Relaxed structures: NbMo7

In NbMo7, one Mo atom in 28 (site 1 of 4) was replaced by Ti, V or W. All runs used one cell of 32 atoms, in which the atoms and the lattice relaxed.

NbMo7 (P4/mmm), relaxed in HSE06:
{"group": "P4/mmm", "cell": {"a": 4.455, "c": 6.305}, "sites": [["Mo", "1b", 0, 0, 0.5], ["Mo", "1c", 0.5, 0.5, 0], ["Mo", "1d", 0.5, 0.5, 0.5], ["Mo", "4i", 0, 0.5, 0.2528], ["Nb", "1a", 0, 0, 0]]}

Ti substituting for Mo (site 1 of 4) in NbMo7 (P4/mmm), 1 in 28, relaxed in r2SCAN:
{"group": "I4/mmm", "cell": {"a": 8.954, "c": 12.667}, "sites": [["Mo", "2b", 0, 0, 0.5], ["Mo", "4c", 0, 0.5, 0], ["Mo", "8f", 0.25, 0.25, 0.25], ["Mo", "8h", 0.2493, 0.2493, 0], ["Mo", "16n", 0, 0.2493, 0.3766], ["Mo", "16n", 0, 0.2516, 0.1243], ["Nb", "4d", 0, 0.5, 0.25], ["Nb", "4e", 0, 0, 0.2491], ["Ti", "2a", 0, 0, 0]]}

Ti substituting for Mo (site 1 of 4) in NbMo7 (P4/mmm), 1 in 28, relaxed in PBEsol:
{"group": "I4/mmm", "cell": {"a": 8.893, "c": 12.581}, "sites": [["Mo", "2b", 0, 0, 0.5], ["Mo", "4c", 0, 0.5, 0], ["Mo", "8f", 0.25, 0.25, 0.25], ["Mo", "8h", 0.2493, 0.2493, 0], ["Mo", "16n", 0, 0.2493, 0.3764], ["Mo", "16n", 0, 0.2514, 0.1243], ["Nb", "4d", 0, 0.5, 0.25], ["Nb", "4e", 0, 0, 0.2492], ["Ti", "2a", 0, 0, 0]]}

Ti substituting for Mo (site 1 of 4) in NbMo7 (P4/mmm), 1 in 28, relaxed in HSE06:
{"group": "I4/mmm", "cell": {"a": 8.909, "c": 12.604}, "sites": [["Mo", "2b", 0, 0, 0.5], ["Mo", "4c", 0, 0.5, 0], ["Mo", "8f", 0.25, 0.25, 0.25], ["Mo", "8h", 0.2494, 0.2494, 0], ["Mo", "16n", 0, 0.2492, 0.3767], ["Mo", "16n", 0, 0.2519, 0.1243], ["Nb", "4d", 0, 0.5, 0.25], ["Nb", "4e", 0, 0, 0.2491], ["Ti", "2a", 0, 0, 0]]}

V substituting for Mo (site 1 of 4) in NbMo7 (P4/mmm), 1 in 28, relaxed in r2SCAN:
{"group": "I4/mmm", "cell": {"a": 8.938, "c": 12.653}, "sites": [["Mo", "2b", 0, 0, 0.5], ["Mo", "4c", 0, 0.5, 0], ["Mo", "8f", 0.25, 0.25, 0.25], ["Mo", "8h", 0.249, 0.249, 0], ["Mo", "16n", 0, 0.2491, 0.1231], ["Mo", "16n", 0, 0.2499, 0.3763], ["Nb", "4d", 0, 0.5, 0.25], ["Nb", "4e", 0, 0, 0.249], ["V", "2a", 0, 0, 0]]}

V substituting for Mo (site 1 of 4) in NbMo7 (P4/mmm), 1 in 28, relaxed in PBEsol:
{"group": "I4/mmm", "cell": {"a": 8.878, "c": 12.566}, "sites": [["Mo", "2b", 0, 0, 0.5], ["Mo", "4c", 0, 0.5, 0], ["Mo", "8f", 0.25, 0.25, 0.25], ["Mo", "8h", 0.249, 0.249, 0], ["Mo", "16n", 0, 0.249, 0.1232], ["Mo", "16n", 0, 0.2499, 0.3762], ["Nb", "4d", 0, 0.5, 0.25], ["Nb", "4e", 0, 0, 0.249], ["V", "2a", 0, 0, 0]]}

V substituting for Mo (site 1 of 4) in NbMo7 (P4/mmm), 1 in 28, relaxed in HSE06:
{"group": "I4/mmm", "cell": {"a": 8.894, "c": 12.59}, "sites": [["Mo", "2b", 0, 0, 0.5], ["Mo", "4c", 0, 0.5, 0], ["Mo", "8f", 0.25, 0.25, 0.25], ["Mo", "8h", 0.2491, 0.2491, 0], ["Mo", "16n", 0, 0.249, 0.123], ["Mo", "16n", 0, 0.2499, 0.3764], ["Nb", "4d", 0, 0.5, 0.25], ["Nb", "4e", 0, 0, 0.249], ["V", "2a", 0, 0, 0]]}

W substituting for Mo (site 1 of 4) in NbMo7 (P4/mmm), 1 in 28, relaxed in r2SCAN:
{"group": "I4/mmm", "cell": {"a": 8.955, "c": 12.677}, "sites": [["Mo", "2b", 0, 0, 0.5], ["Mo", "4c", 0, 0.5, 0], ["Mo", "8f", 0.25, 0.25, 0.25], ["Mo", "8h", 0.2499, 0.2499, 0], ["Mo", "16n", 0, 0.2499, 0.3763], ["Mo", "16n", 0, 0.2502, 0.1238], ["Nb", "4d", 0, 0.5, 0.25], ["Nb", "4e", 0, 0, 0.2499], ["W", "2a", 0, 0, 0]]}

W substituting for Mo (site 1 of 4) in NbMo7 (P4/mmm), 1 in 28, relaxed in PBEsol:
{"group": "I4/mmm", "cell": {"a": 8.895, "c": 12.59}, "sites": [["Mo", "2b", 0, 0, 0.5], ["Mo", "4c", 0, 0.5, 0], ["Mo", "8f", 0.25, 0.25, 0.25], ["Mo", "8h", 0.25, 0.25, 0], ["Mo", "16n", 0, 0.2499, 0.3762], ["Mo", "16n", 0, 0.2503, 0.124], ["Nb", "4d", 0, 0.5, 0.25], ["Nb", "4e", 0, 0, 0.2499], ["W", "2a", 0, 0, 0]]}

W substituting for Mo (site 1 of 4) in NbMo7 (P4/mmm), 1 in 28, relaxed in HSE06:
{"group": "I4/mmm", "cell": {"a": 8.912, "c": 12.615}, "sites": [["Mo", "2b", 0, 0, 0.5], ["Mo", "4c", 0, 0.5, 0], ["Mo", "8f", 0.25, 0.25, 0.25], ["Mo", "8h", 0.25, 0.25, 0], ["Mo", "16n", 0, 0.2499, 0.3764], ["Mo", "16n", 0, 0.2504, 0.1238], ["Nb", "4d", 0, 0.5, 0.25], ["Nb", "4e", 0, 0, 0.2499], ["W", "2a", 0, 0, 0]]}
